Relaxed structures: SnO2

Films of SnO2 with (001) faces were cut to different thicknesses. Each has the bulk's composition, and bare surfaces. The in-plane lattice was held at the bulk's, and all atoms relaxed.

The (001) surface of SnO2 (P42/mnm), 4.9 Å film, relaxed in PBE (GPAW):
9
Lattice="4.8164 0 0 0 4.8164 0 0 0 16.2427" pbc="T T F"
O 3.792 1.025 6.405
O 1.025 3.792 6.405
Sn 2.408 2.408 6.606
Sn 0 0 8.121
O 1.425 1.425 8.121
O 3.391 3.391 8.121
Sn 2.408 2.408 9.636
O 3.792 1.025 9.838
O 1.025 3.792 9.838

The (001) surface of SnO2 (P42/mnm), 8.1 Å film, relaxed in PBE (GPAW):
15
Lattice="4.8164 0 0 0 4.8164 0 0 0 19.4853" pbc="T T F"
O 3.794 1.022 6.393
O 1.022 3.794 6.393
Sn 2.408 2.408 6.668
Sn 0 0 8.032
O 1.447 1.447 8.165
O 3.37 3.37 8.165
O 3.886 0.931 9.743
Sn 2.408 2.408 9.743
O 0.931 3.886 9.743
O 1.447 1.447 11.32
O 3.37 3.37 11.32
Sn 0 0 11.453
Sn 2.408 2.408 12.818
O 3.794 1.022 13.092
O 1.022 3.794 13.092

The (001) surface of SnO2 (P42/mnm), 9.7 Å film, relaxed in PBE (GPAW):
18
Lattice="4.8164 0 0 0 4.8164 0 0 0 21.1066" pbc="T T F"
O 3.786 1.03 6.385
O 1.03 3.786 6.385
Sn 2.408 2.408 6.745
Sn 0 0 7.954
O 1.444 1.444 8.223
O 3.372 3.372 8.223
O 3.877 0.939 9.672
O 0.939 3.877 9.672
Sn 2.408 2.408 9.868
Sn 0 0 11.239
O 1.469 1.469 11.435
O 3.347 3.347 11.435
O 3.852 0.964 12.884
O 0.964 3.852 12.884
Sn 2.408 2.408 13.152
Sn 0 0 14.361
O 1.378 1.378 14.722
O 3.438 3.438 14.722
